Relaxed structures: CaLaNi2Si4

Hydrostatic pressure was applied to CaLaNi2Si4. The atoms and the lattice relaxed at each pressure.

CaLaNi2Si4 (Amm2), relaxed in OFR2 (VASP):
{"group": "Amm2", "cell": {"a": 3.999, "b": 4.13, "c": 16.595}, "sites": [["Ca", "2a", 0, 0, 0.9998], ["La", "2b", 0.5, 0, 0.215], ["Ni", "2a", 0, 0, 0.7862], ["Ni", "2b", 0.5, 0, 0.4264], ["Si", "2a", 0, 0, 0.3585], ["Si", "2a", 0, 0, 0.6459], ["Si", "2b", 0.5, 0, 0.5636], ["Si", "2b", 0.5, 0, 0.8586]]}

CaLaNi2Si4 (Amm2), relaxed in optB88-vdW (CP2K):
{"group": "Amm2", "cell": {"a": 4.047, "b": 4.203, "c": 16.754}, "sites": [["Ca", "2a", 0, 0, 0], ["La", "2b", 0.5, 0, 0.2146], ["Ni", "2a", 0, 0, 0.787], ["Ni", "2b", 0.5, 0, 0.4258], ["Si", "2a", 0, 0, 0.3587], ["Si", "2a", 0, 0, 0.6458], ["Si", "2b", 0.5, 0, 0.5633], ["Si", "2b", 0.5, 0, 0.8589]]}

CaLaNi2Si4 (Amm2), at 2 GPa, relaxed in r2SCAN (our DFT code):
{"group": "Amm2", "cell": {"a": 3.988, "b": 4.125, "c": 16.605}, "sites": [["Ca", "2a", 0, 0, 0.9996], ["La", "2b", 0.5, 0, 0.2152], ["Ni", "2a", 0, 0, 0.786], ["Ni", "2b", 0.5, 0, 0.4267], ["Si", "2a", 0, 0, 0.3589], ["Si", "2a", 0, 0, 0.6451], ["Si", "2b", 0.5, 0, 0.5635], ["Si", "2b", 0.5, 0, 0.859]]}

CaLaNi2Si4 (Amm2), at 2 GPa, relaxed in PBEsol (our DFT code):
{"group": "Amm2", "cell": {"a": 3.978, "b": 4.078, "c": 16.451}, "sites": [["Ca", "2a", 0, 0, 0.9997], ["La", "2b", 0.5, 0, 0.2145], ["Ni", "2a", 0, 0, 0.786], ["Ni", "2b", 0.5, 0, 0.427], ["Si", "2a", 0, 0, 0.3584], ["Si", "2a", 0, 0, 0.6457], ["Si", "2b", 0.5, 0, 0.564], ["Si", "2b", 0.5, 0, 0.8587]]}

CaLaNi2Si4 (Amm2), at 4 GPa, relaxed in r2SCAN (our DFT code):
{"group": "Amm2", "cell": {"a": 3.968, "b": 4.095, "c": 16.531}, "sites": [["Ca", "2a", 0, 0, 0.9997], ["La", "2b", 0.5, 0, 0.215], ["Ni", "2a", 0, 0, 0.7857], ["Ni", "2b", 0.5, 0, 0.4271], ["Si", "2a", 0, 0, 0.359], ["Si", "2a", 0, 0, 0.6449], ["Si", "2b", 0.5, 0, 0.5636], ["Si", "2b", 0.5, 0, 0.8591]]}

CaLaNi2Si4 (Amm2), at 4 GPa, relaxed in PBEsol (our DFT code):
{"group": "Amm2", "cell": {"a": 3.959, "b": 4.05, "c": 16.379}, "sites": [["Ca", "2a", 0, 0, 0.9999], ["La", "2b", 0.5, 0, 0.2143], ["Ni", "2a", 0, 0, 0.7857], ["Ni", "2b", 0.5, 0, 0.4273], ["Si", "2a", 0, 0, 0.3585], ["Si", "2a", 0, 0, 0.6454], ["Si", "2b", 0.5, 0, 0.5641], ["Si", "2b", 0.5, 0, 0.8588]]}

CaLaNi2Si4 (Amm2), at 6 GPa, relaxed in r2SCAN (our DFT code):
{"group": "Amm2", "cell": {"a": 3.949, "b": 4.067, "c": 16.462}, "sites": [["Ca", "2a", 0, 0, 0.9998], ["La", "2b", 0.5, 0, 0.2148], ["Ni", "2a", 0, 0, 0.7855], ["Ni", "2b", 0.5, 0, 0.4274], ["Si", "2a", 0, 0, 0.359], ["Si", "2a", 0, 0, 0.6447], ["Si", "2b", 0.5, 0, 0.5637], ["Si", "2b", 0.5, 0, 0.8592]]}

CaLaNi2Si4 (Amm2), at 6 GPa, relaxed in PBEsol (our DFT code):
{"group": "Amm2", "cell": {"a": 3.941, "b": 4.023, "c": 16.312}, "sites": [["Ca", "2a", 0, 0, 0], ["La", "2b", 0.5, 0, 0.2141], ["Ni", "2a", 0, 0, 0.7855], ["Ni", "2b", 0.5, 0, 0.4276], ["Si", "2a", 0, 0, 0.3586], ["Si", "2a", 0, 0, 0.6452], ["Si", "2b", 0.5, 0, 0.5642], ["Si", "2b", 0.5, 0, 0.8589]]}

CaLaNi2Si4 (Amm2), at 6 GPa, relaxed in r2SCAN+rVV10 (our DFT code):
{"group": "Amm2", "cell": {"a": 3.942, "b": 4.053, "c": 16.433}, "sites": [["Ca", "2a", 0, 0, 0.9998], ["La", "2b", 0.5, 0, 0.2148], ["Ni", "2a", 0, 0, 0.7853], ["Ni", "2b", 0.5, 0, 0.4275], ["Si", "2a", 0, 0, 0.359], ["Si", "2a", 0, 0, 0.6446], ["Si", "2b", 0.5, 0, 0.5637], ["Si", "2b", 0.5, 0, 0.8593]]}

CaLaNi2Si4 (Amm2), at 6 GPa, relaxed in OFR2 (VASP):
{"group": "Amm2", "cell": {"a": 3.939, "b": 4.039, "c": 16.384}, "sites": [["Ca", "2a", 0, 0, 0.0001], ["La", "2b", 0.5, 0, 0.2145], ["Ni", "2a", 0, 0, 0.7852], ["Ni", "2b", 0.5, 0, 0.4275], ["Si", "2a", 0, 0, 0.3587], ["Si", "2a", 0, 0, 0.6451], ["Si", "2b", 0.5, 0, 0.5639], ["Si", "2b", 0.5, 0, 0.859]]}

CaLaNi2Si4 (Amm2), at 6 GPa, relaxed in HSE06 (our DFT code):
{"group": "Amm2", "cell": {"a": 3.943, "b": 4.065, "c": 16.402}, "sites": [["Ca", "2a", 0, 0, 0.9998], ["La", "2b", 0.5, 0, 0.2153], ["Ni", "2a", 0, 0, 0.7862], ["Ni", "2b", 0.5, 0, 0.4266], ["Si", "2a", 0, 0, 0.3585], ["Si", "2a", 0, 0, 0.6449], ["Si", "2b", 0.5, 0, 0.5637], ["Si", "2b", 0.5, 0, 0.8591]]}

CaLaNi2Si4 (Amm2), at 6 GPa, relaxed in optB88-vdW (CP2K):
{"group": "Amm2", "cell": {"a": 3.982, "b": 4.105, "c": 16.5}, "sites": [["Ca", "2a", 0, 0, 0.0004], ["La", "2b", 0.5, 0, 0.2139], ["Ni", "2a", 0, 0, 0.7861], ["Ni", "2b", 0.5, 0, 0.4268], ["Si", "2a", 0, 0, 0.3589], ["Si", "2a", 0, 0, 0.6449], ["Si", "2b", 0.5, 0, 0.5636], ["Si", "2b", 0.5, 0, 0.8594]]}
